Computed properties of Sc5GeTe5 (C2/m)

The starting structure is a calculated one from the Alexandria database (agm006059615).

r2SCAN: meta-GGA DFT (our DFT code), gave the structure
HSE06: hybrid DFT (our DFT code), at the r2SCAN geometry
PBEsol: plane-wave DFT (our DFT code), relaxed for itself
PET-MAD-S 1.6: machine-learned potential, relaxed for itself

Computing times, on virtual CPUs of a shared AMD EPYC server
Method | k-points | One run
r2SCAN (our DFT code) | 6×6×4 | 1.8 min on 1 CPU
r2SCAN (VASP) | 6×6×4 | not given
PBEsol (our DFT code) | 6×6×4 | 72 s on 1 CPU
r2SCAN+SOC (our DFT code) | 6×6×4 | 2.1 min on 6 CPUs
HSE06 (our DFT code) | 6×6×4 | 75 s on 8 CPUs
HISS (our DFT code) | 6×6×4 | 76 s on 8 CPUs
PET-MAD-S 1.6 | n/a | under 1 s on 1 CPU
One run is the wall time to compute the 11-atom cell from scratch, at fixed geometry with those k-points, plus any analysis of its bands, orbitals and charges, which differs between methods.

HSE06 tends to make a metal's bands too wide and its moments too large, so a GGA is often nearer to measurement. The density of states is a broadened average over interpolated bands, and can be 20% or more from the value at the Fermi level itself.

The crystal is monoclinic (C2/m). Its primitive cell in extended XYZ format, in Å:
11
Lattice="6.4954 -2.9073 0.0017 6.4954 2.9073 0.0017 -2.618 0 7.7541" pbc="T T T"
Sc 0 0 0
Sc 4.064 0 1.237
Sc 6.309 0 6.521
Sc 2.7 0 5.315
Sc 7.673 0 2.442
Ge 6.495 0 0.002
Te 5.186 0 3.879
Te -0.013 0 6.43
Te 10.386 0 1.328
Te 1.369 0 2.591
Te 9.003 0 5.166

Property | r2SCAN | HSE06 | PBEsol | PET-MAD-S 1.6
Formation energy (eV/atom) | −1.357 | n/a | −1.190 | −1.356
Volume per atom (Å³) | 26.63 | n/a | 25.38 | 26.77
Bulk modulus (GPa) | n/a | n/a | 58 | 51
Density of states within 0.4 eV of E_F (states/eV per atom) | 0.30 | 0.25 | 0.29 | n/a
Shear modulus (GPa) | n/a | n/a | 38 | 37
Debye temperature from elasticity (K) | n/a | n/a | 294 | 292
Highest phonon at Γ (cm⁻¹) | n/a | n/a | 237 | 233

It has no band gap in r2SCAN, and the states at the Fermi level are mainly Sc d. It has none in HSE06 or HISS either.

At 0 K, PBEsol finds no imaginary vibration at the zone centre.